Relaxed structures: Ti3Ta3C4Si2

One point defect at a time was put into Ti3Ta3C4Si2: C vacancy (site 2 of 2); Ti-on-Ta antisite (3-fold site); N interstitial. The perfect cell has 48 atoms. Its lattice was held, and the atoms relaxed.

Ti3Ta3C4Si2 (P-3m1), relaxed in r2SCAN:
{"group": "P-3m1", "cell": {"a": 3.111, "c": 17.713}, "sites": [["C", "2d", "1/3", "2/3", 0.074], ["C", "2d", "1/3", "2/3", 0.4287], ["Si", "2c", 0, 0, 0.248], ["Ta", "1a", 0, 0, 0], ["Ta", "2d", "1/3", "2/3", 0.6393], ["Ti", "1b", 0, 0, 0.5], ["Ti", "2d", "1/3", "2/3", 0.8621]]}

Ti3Ta3C4Si2 (P-3m1), relaxed in PBEsol:
{"group": "P-3m1", "cell": {"a": 3.087, "c": 17.678}, "sites": [["C", "2d", "1/3", "2/3", 0.0741], ["C", "2d", "1/3", "2/3", 0.4293], ["Si", "2c", 0, 0, 0.2476], ["Ta", "1a", 0, 0, 0], ["Ta", "2d", "1/3", "2/3", 0.6388], ["Ti", "1b", 0, 0, 0.5], ["Ti", "2d", "1/3", "2/3", 0.8625]]}

A neutral C vacancy (site 2 of 2) in Ti3Ta3C4Si2 (P-3m1), 48-atom cell, relaxed in r2SCAN:
{"group": "P3m1", "cell": {"a": 6.223, "c": 17.713}, "sites": [["C", "1a", 0, 0, 0.5712], ["C", "1b", "1/3", "2/3", 0.0727], ["C", "1b", "1/3", "2/3", 0.4288], ["C", "3d", 0.0005, 0.5002, 0.5712], ["C", "3d", 0.3325, 0.1663, 0.0739], ["C", "3d", 0.333, 0.1665, 0.4287], ["C", "3d", 0.5, 0.0001, 0.9262], ["Si", "1c", "2/3", "1/3", 0.2484], ["Si", "1c", "2/3", "1/3", 0.752], ["Si", "3d", 0.1638, 0.3275, 0.7521], ["Si", "3d", 0.168, 0.3361, 0.2482], ["Ta", "1a", 0, 0, 0.3605], ["Ta", "1b", "1/3", "2/3", 0.639], ["Ta", "1c", "2/3", "1/3", 0.9987], ["Ta", "3d", 0.17, 0.3401, 0.0016], ["Ta", "3d", 0.3335, 0.1667, 0.6392], ["Ta", "3d", 0.5001, 0.0002, 0.3609], ["Ti", "1a", 0, 0, 0.1372], ["Ti", "1b", "1/3", "2/3", 0.8627], ["Ti", "1c", "2/3", "1/3", 0.5002], ["Ti", "3d", 0.1666, 0.3332, 0.5], ["Ti", "3d", 0.3396, 0.1698, 0.8608], ["Ti", "3d", 0.5003, 0.0005, 0.138]]}

A neutral C vacancy (site 2 of 2) in Ti3Ta3C4Si2 (P-3m1), 48-atom cell, relaxed in PBEsol:
{"group": "P3m1", "cell": {"a": 6.174, "c": 17.678}, "sites": [["C", "1a", 0, 0, 0.5705], ["C", "1b", "1/3", "2/3", 0.073], ["C", "1b", "1/3", "2/3", 0.4294], ["C", "3d", 0.0004, 0.5002, 0.5705], ["C", "3d", 0.3325, 0.1662, 0.0739], ["C", "3d", 0.3331, 0.1665, 0.4294], ["C", "3d", 0.5, 0, 0.9262], ["Si", "1c", "2/3", "1/3", 0.248], ["Si", "1c", "2/3", "1/3", 0.7521], ["Si", "3d", 0.1644, 0.3287, 0.7525], ["Si", "3d", 0.1678, 0.3356, 0.2479], ["Ta", "1a", 0, 0, 0.361], ["Ta", "1b", "1/3", "2/3", 0.6384], ["Ta", "1c", "2/3", "1/3", 0.9988], ["Ta", "3d", 0.1699, 0.3398, 0.0017], ["Ta", "3d", 0.3335, 0.1667, 0.6387], ["Ta", "3d", 0.5001, 0.0001, 0.3613], ["Ti", "1a", 0, 0, 0.1368], ["Ti", "1b", "1/3", "2/3", 0.8633], ["Ti", "1c", "2/3", "1/3", 0.5001], ["Ti", "3d", 0.1666, 0.3332, 0.5], ["Ti", "3d", 0.3395, 0.1697, 0.8612], ["Ti", "3d", 0.5002, 0.0005, 0.1376]]}

A neutral Ti-on-Ta antisite (3-fold site) in Ti3Ta3C4Si2 (P-3m1), 48-atom cell, relaxed in r2SCAN:
{"group": "P3m1", "cell": {"a": 6.223, "c": 17.713}, "sites": [["C", "1a", 0, 0, 0.571], ["C", "1a", 0, 0, 0.9261], ["C", "1b", "1/3", "2/3", 0.0746], ["C", "1b", "1/3", "2/3", 0.4282], ["C", "3d", 0.0001, 0.5001, 0.926], ["C", "3d", 0.3325, 0.1662, 0.4279], ["C", "3d", 0.3343, 0.1671, 0.0741], ["C", "3d", 0.5001, 0.0002, 0.5708], ["Si", "1c", "2/3", "1/3", 0.2488], ["Si", "1c", "2/3", "1/3", 0.7517], ["Si", "3d", 0.1606, 0.3212, 0.249], ["Si", "3d", 0.1666, 0.3332, 0.7518], ["Ta", "1b", "1/3", "2/3", 0.6391], ["Ta", "1c", "2/3", "1/3", 0.0002], ["Ta", "3d", 0.1668, 0.3336, 0.0001], ["Ta", "3d", 0.3333, 0.1667, 0.6391], ["Ta", "3d", 0.5005, 0.0011, 0.3606], ["Ti", "1a", 0, 0, 0.1371], ["Ti", "1a", 0, 0, 0.3634], ["Ti", "1b", "1/3", "2/3", 0.862], ["Ti", "1c", "2/3", "1/3", 0.5004], ["Ti", "3d", 0.0002, 0.5001, 0.1385], ["Ti", "3d", 0.1666, 0.3333, 0.4993], ["Ti", "3d", 0.3333, 0.1666, 0.862]]}

A neutral Ti-on-Ta antisite (3-fold site) in Ti3Ta3C4Si2 (P-3m1), 48-atom cell, relaxed in PBEsol:
{"group": "P3m1", "cell": {"a": 6.174, "c": 17.678}, "sites": [["C", "1b", "1/3", "2/3", 0.5703], ["C", "1b", "1/3", "2/3", 0.926], ["C", "1c", "2/3", "1/3", 0.0746], ["C", "1c", "2/3", "1/3", 0.4288], ["C", "3d", 0.1662, 0.3325, 0.0742], ["C", "3d", 0.1674, 0.3347, 0.4285], ["C", "3d", 0.3331, 0.1666, 0.5701], ["C", "3d", 0.3334, 0.1667, 0.926], ["Si", "1a", 0, 0, 0.2485], ["Si", "1a", 0, 0, 0.752], ["Si", "3d", 0.0116, 0.5058, 0.2488], ["Si", "3d", 0.5, 0, 0.752], ["Ta", "1a", 0, 0, 0.0002], ["Ta", "1c", "2/3", "1/3", 0.6385], ["Ta", "3d", 0.1667, 0.3333, 0.6386], ["Ta", "3d", 0.3324, 0.1662, 0.361], ["Ta", "3d", 0.5001, 0.0003, 0.0001], ["Ti", "1a", 0, 0, 0.5002], ["Ti", "1b", "1/3", "2/3", 0.1367], ["Ti", "1b", "1/3", "2/3", 0.3638], ["Ti", "1c", "2/3", "1/3", 0.8625], ["Ti", "3d", 0.0001, 0.5001, 0.4993], ["Ti", "3d", 0.1667, 0.3334, 0.8626], ["Ti", "3d", 0.3335, 0.1668, 0.138]]}

A neutral N interstitial in Ti3Ta3C4Si2 (P-3m1), 48-atom cell, relaxed in r2SCAN:
{"group": "P3m1", "cell": {"a": 6.223, "c": 17.713}, "sites": [["C", "1a", 0, 0, 0.5705], ["C", "1a", 0, 0, 0.9221], ["C", "1b", "1/3", "2/3", 0.0698], ["C", "1b", "1/3", "2/3", 0.4281], ["C", "3d", 0.0002, 0.5001, 0.9224], ["C", "3d", 0.0002, 0.5001, 0.5704], ["C", "3d", 0.3331, 0.1666, 0.0699], ["C", "3d", 0.3332, 0.1666, 0.429], ["N", "1a", 0, 0, 0.2458], ["Si", "1c", "2/3", "1/3", 0.2459], ["Si", "1c", "2/3", "1/3", 0.7499], ["Si", "3d", 0.1663, 0.3325, 0.7497], ["Si", "3d", 0.171, 0.342, 0.2453], ["Ta", "1a", 0, 0, 0.3647], ["Ta", "1b", "1/3", "2/3", 0.6388], ["Ta", "1c", "2/3", "1/3", 0.9969], ["Ta", "3d", 0.0006, 0.5003, 0.3594], ["Ta", "3d", 0.1672, 0.3344, 0.9959], ["Ta", "3d", 0.3334, 0.1667, 0.6379], ["Ti", "1a", 0, 0, 0.1301], ["Ti", "1b", "1/3", "2/3", 0.8588], ["Ti", "1c", "2/3", "1/3", 0.4982], ["Ti", "3d", 0.0012, 0.5006, 0.1339], ["Ti", "3d", 0.1679, 0.3358, 0.4997], ["Ti", "3d", 0.3337, 0.1668, 0.8591]]}

A neutral N interstitial in Ti3Ta3C4Si2 (P-3m1), 48-atom cell, relaxed in PBEsol:
{"group": "P3m1", "cell": {"a": 6.174, "c": 17.678}, "sites": [["C", "1a", 0, 0, 0.5698], ["C", "1a", 0, 0, 0.9221], ["C", "1b", "1/3", "2/3", 0.0699], ["C", "1b", "1/3", "2/3", 0.4287], ["C", "3d", 0.0001, 0.5001, 0.9223], ["C", "3d", 0.0001, 0.5001, 0.5697], ["C", "3d", 0.3332, 0.1666, 0.07], ["C", "3d", 0.3334, 0.1667, 0.4294], ["N", "1a", 0, 0, 0.2457], ["Si", "1c", "2/3", "1/3", 0.2455], ["Si", "1c", "2/3", "1/3", 0.7502], ["Si", "3d", 0.1663, 0.3326, 0.7501], ["Si", "3d", 0.1724, 0.3448, 0.2449], ["Ta", "1a", 0, 0, 0.3645], ["Ta", "1b", "1/3", "2/3", 0.6382], ["Ta", "1c", "2/3", "1/3", 0.9968], ["Ta", "3d", 0.0004, 0.5002, 0.36], ["Ta", "3d", 0.1671, 0.3341, 0.996], ["Ta", "3d", 0.3333, 0.1667, 0.6375], ["Ti", "1a", 0, 0, 0.1304], ["Ti", "1b", "1/3", "2/3", 0.8594], ["Ti", "1c", "2/3", "1/3", 0.4984], ["Ti", "3d", 0.0009, 0.5004, 0.1334], ["Ti", "3d", 0.1677, 0.3354, 0.4996], ["Ti", "3d", 0.3336, 0.1668, 0.8596]]}
